Relaxed structures: FeCoNi

Films of FeCoNi with (100) faces were cut to different thicknesses. Each has the bulk's composition, and bare surfaces. Indices refer to the conventional cell of the ordered crystal (C2/m). On the hexagonal axes of the simpler crystal in which Co and Ni aren't told apart, (100) is of the type {0001}. The in-plane lattice was held at the bulk's, and all atoms relaxed.

FeCoNi (C2/m), spin-polarized, relaxed in LDA (VASP):
{"group": "C2/m", "cell": {"a": 12.596, "b": 2.406, "c": 4.197, "beta": 109.36}, "sites": [["Co", "4i", 0.1659, 0, 0.8323], ["Fe", "2a", 0, 0, 0], ["Fe", "2d", 0, 0.5, 0.5], ["Ni", "4i", 0.1663, 0.5, 0.332]]}

The (100) surface of FeCoNi (C2/m), 5.9 Å film, spin-polarized, relaxed in LDA (VASP):
6
Lattice="2.4063 0 0 0 4.1971 0 0 0 16.9513" pbc="T T F"
Ni 0 1.404 6.502
Co 1.203 3.496 6.55
Fe 0 0.011 8.476
Fe 1.203 2.11 8.476
Co 1.203 0.723 10.402
Ni 0 2.815 10.449

The (100) surface of FeCoNi (C2/m), 11.9 Å film, spin-polarized, relaxed in LDA (VASP):
12
Lattice="2.4063 0 0 0 4.1971 0 0 0 22.8935" pbc="T T F"
Ni 0 1.416 6.492
Co 1.203 3.509 6.551
Fe 0 0.023 8.464
Fe 1.203 2.116 8.454
Ni 0 2.811 10.447
Co 1.203 0.714 10.458
Co 0 1.418 12.436
Ni 1.203 3.518 12.446
Fe 0 0.016 14.439
Fe 1.203 2.109 14.429
Co 0 2.819 16.342
Ni 1.203 0.716 16.401

The (100) surface of FeCoNi (C2/m), 17.8 Å film, spin-polarized, relaxed in LDA (VASP):
18
Lattice="2.4063 0 0 0 4.1971 0 0 0 28.8356" pbc="T T F"
Ni 0 1.412 6.495
Co 1.203 3.506 6.557
Fe 0 0.021 8.468
Fe 1.203 2.114 8.455
Ni 0 2.811 10.447
Co 1.203 0.715 10.459
Co 0 1.421 12.447
Ni 1.203 3.52 12.441
Fe 0 0.022 14.418
Fe 1.203 2.121 14.418
Ni 1.203 0.721 16.395
Co 0 2.82 16.388
Ni 0 1.431 18.388
Co 1.203 3.526 18.377
Fe 0 0.023 20.367
Fe 1.203 2.128 20.38
Co 1.203 0.735 22.279
Ni 0 2.829 22.341
